Monoclinic CdHg4SeSTe3 from first principles

This crystal was built from CdHg4Se2Te3 (R3m; itself made from HgTe by substitution) by replacing 50% of the Se by S in an ordered pattern.

r2SCAN: meta-GGA DFT (VASP), gave the structure
PBE0: hybrid DFT (VASP), at the r2SCAN geometry
PBEsol: plane-wave DFT (VASP), relaxed for itself

Computing times, on virtual CPUs of a shared AMD EPYC server
Method | k-points | One run
r2SCAN (VASP) | 5×3×1 | not given
r2SCAN (GPAW) | 5×3×1 | 27 min on 8 CPUs
PBEsol (VASP) | 5×3×1 | not given
MS-PBEl (VASP) | 5×3×1 | not given
PBE0 (VASP) | 3×2×1 | not given
HSE06 (VASP) | 3×2×1 | not given
One run is the wall time to compute the 20-atom cell from scratch, at fixed geometry with those k-points, plus any analysis of its bands, orbitals and charges, which differs between methods.

Spin-orbit coupling is left out of the properties listed below, though the crystal holds Hg and Te. The formation energy's elemental references include the S8 molecule. PBE0 is a global hybrid on PBE. PBE0 typically makes a semiconductor's gap 0.5 eV too wide.

The crystal is monoclinic (Pm). Its primitive cell in fractional coordinates:
a, b, c = 4.516, 7.792, 18.559 Å; α, β, γ = 97.89°, 90°, 90°
Se 0 0.05 0.1432
Se 0 0.6529 0.9614
S 0.5 0.5441 0.142
S 0.5 0.1528 0.959
Cd 0 0.2037 0.6063
Cd 0.5 0.7016 0.6065
Te 0 0.8506 0.5502
Te 0.5 0.3495 0.5482
Te 0.5 0.9438 0.3364
Te 0 0.4497 0.3383
Te 0 0.2515 0.76
Te 0.5 0.7544 0.7601
Hg 0 0.0086 0.9979
Hg 0.5 0.4893 0.9998
Hg 0.5 0.1074 0.8196
Hg 0 0.6042 0.8168
Hg 0 0.8033 0.3971
Hg 0.5 0.2964 0.3936
Hg 0.5 0.8808 0.1799
Hg 0 0.4056 0.1838

Cd has 4 Te at 2.81 to 2.83 Å.

Property | r2SCAN | PBE0 | PBEsol
Band gap (eV) | 0.00 | 0.47 | 0.00
Formation energy (eV/atom) | −0.249 | n/a | −0.182
Volume per atom (Å³) | 32.34 | n/a | 31.48

It has no band gap in r2SCAN.

At 0 K, the machine-learned potential PET-MAD-S 1.6 finds no imaginary vibration in a supercell of 40 atoms.